Crystal record: MgTaIr2 (I4/mmm)

The starting structure is a calculated one from the Open Quantum Materials Database.

Method
The geometry is from r2SCAN (our DFT code, 500 eV cutoff) under symmetry constraints. Values from PBEsol (our DFT code) follow a separate relaxation.

Computing times, on virtual CPUs of a shared AMD EPYC server
Method | k-points | One run
r2SCAN (our DFT code) | 12×12×12 | 38 s on 1 CPU
PBEsol (our DFT code) | 12×12×12 | 30 s on 1 CPU
OFR2 (VASP) | 12×12×12 | not given
r2SCAN+SOC (our DFT code) | 12×12×12 | 1.7 min on 1 CPU
HSE06 (our DFT code) | 10×10×10 | 33 s on 6 CPUs
HISS (our DFT code) | 10×10×10 | 32 s on 6 CPUs
RPA@r2SCAN (VASP) | n/a | not given
One run is the wall time to compute the 4-atom cell from scratch, at fixed geometry with those k-points, plus any analysis of its bands, orbitals and charges, which differs between methods. The RPA's time for a cell covers about twenty starts of its program, on the primitive cell and several k-meshes, which count as one run.

The plasma energy is the unscreened one, from the bands' slopes on the Fermi surface, which was sampled on a fine grid of its own, and not on the k-mesh. It is not the plasmon's energy, which is shifted by transitions between bands. Among metals that have been measured, Drude fits to optical data mostly come within 10% of such values for simple and noble metals. They are up to about 40% lower for transition metals and their compounds, and lower still for strongly correlated ones. The mean over directions is a root mean square, and can be far from the value in any one direction: here the values in the basal plane and along c differ by a factor of up to 5.4. In so anisotropic a metal, the value for the direction that conducts least is rough, and can be off twofold or more. Spin-orbit coupling can matter with Ir and Ta: in tests on metals with 5d elements, it lowered the plasma energy by 5% typically and 17% at most. The resistivity is only the part that phonons cause in a perfect, ordered crystal, by the Boltzmann equation with harmonic phonons and no thermal expansion. In tests, half of 74 compounds measured 1.1 to 2 times r2SCAN's value, or 1.2 to 2.1 times PBEsol's, in part from their defects. A quarter measured more, carbides often several times as much, and a few about a third less than was computed. Spin-orbit coupling is left out, and can matter with Ir or Ta: in tests with Ta, W, Re, Ir and Pt, leaving it out put the resistivity 4 to 36% low. The mean over directions is the inverse of the mean conductivity, and is near a polycrystal's value.

Structure
The crystal is tetragonal, I4/mmm (No. 139), with a = 4.218 Å, c = 6.920 Å. Its sites are Mg 2a (0, 0, 0); Ta 2b (0, 0, 1/2); Ir 4d (0, 1/2, 1/4).

Properties
Property | r2SCAN | PBEsol
Formation energy (eV/atom) | −0.671 | −0.558
Volume per atom (Å³) | 15.39 | 15.22
Resistivity from phonons at 300 K (mean over directions), in μΩ cm | 14.3 | 12.1
Drude plasma energy (mean over directions), in eV | 5.03 | 4.96

It has no band gap in r2SCAN, and the states at the Fermi level are mainly Ir d and Ta d. It has none in HSE06 or HISS either.

Stability
At 0 K, r2SCAN finds no imaginary vibration in a supercell of 256 atoms. The RPA's numerical error is about 5 meV per atom in a crystal with a clear gap and 15 in one without, or at times three times that, so it doesn't resolve smaller differences. In RPA@r2SCAN (VASP), at the r2SCAN geometry, this crystal's formation energy from the elements is −0.618 eV/atom.